Crystal record: Ba3Pd3Cu (C2/m)

The starting structure is a calculated one from the Alexandria database (agm005938028).

Method
r2SCAN: meta-GGA DFT (our DFT code), gave the structure
HSE06: hybrid DFT (our DFT code), at the r2SCAN geometry
PBEsol: plane-wave DFT (our DFT code), relaxed for itself
MACE-MPA-0: machine-learned potential, relaxed for itself

Computing times, on virtual CPUs of a shared AMD EPYC server
Method | k-points | One run
r2SCAN (our DFT code) | 8×8×2 | 1.9 min on 2 CPUs
r2SCAN (VASP) | 8×8×2 | not given
PBEsol (our DFT code) | 8×8×2 | 2.2 min on 1 CPU
r2SCAN+SOC (our DFT code) | 8×8×2 | 2.5 min on 6 CPUs
rMS-RPBEl (VASP) | 8×8×2 | not given
HSE06 (our DFT code) | 8×8×2 | 2.5 min on 12 CPUs
MACE-MPA-0 | n/a | under 1 s on 1 CPU
One run is the wall time to compute the 14-atom cell from scratch, at fixed geometry with those k-points, plus any analysis of its bands, orbitals and charges, which differs between methods.

HSE06 tends to make a metal's bands too wide and its moments too large, so a GGA is often nearer to measurement. The density of states is a broadened average over interpolated bands, and can be 20% or more from the value at the Fermi level itself.

Structure
The crystal is monoclinic, C2/m (No. 12), with a = 11.766 Å, b = 4.440 Å, c = 15.948 Å, β = 109.3°. Its sites are Cu 4i (0.2719, 0, 0.6166); Pd 4i (0.2964, 0, 0.4617), 4i (0.6056, 0, 0.0779), 4i (0.5430, 0, 0.2368); Ba 4i (0.0220, 0, 0.3906), 4i (0.8986, 0, 0.0775), 4i (0.2412, 0, 0.2328).

Properties
Property | Method and value
Formation energy (eV/atom) | r2SCAN gives −0.458, PBEsol gives −0.394, MACE-MPA-0 gives −0.427
Volume per atom (Å³) | r2SCAN gives 28.07, PBEsol gives 26.58, MACE-MPA-0 gives 29.40
Bulk modulus (GPa) | PBEsol gives 37, MACE-MPA-0 gives 30
Density of states within 0.4 eV of E_F (states/eV per atom) | r2SCAN gives 0.36, HSE06 gives 0.30, PBEsol gives 0.40
Shear modulus (GPa) | PBEsol gives 15, MACE-MPA-0 gives 14
Debye temperature from elasticity (K) | PBEsol gives 162, MACE-MPA-0 gives 160
Highest phonon at Γ (cm⁻¹) | PBEsol gives 200, MACE-MPA-0 gives 172

It has no band gap in r2SCAN. It has none in HSE06 either.

Stability
At 0 K, PBEsol finds no imaginary vibration at the zone centre.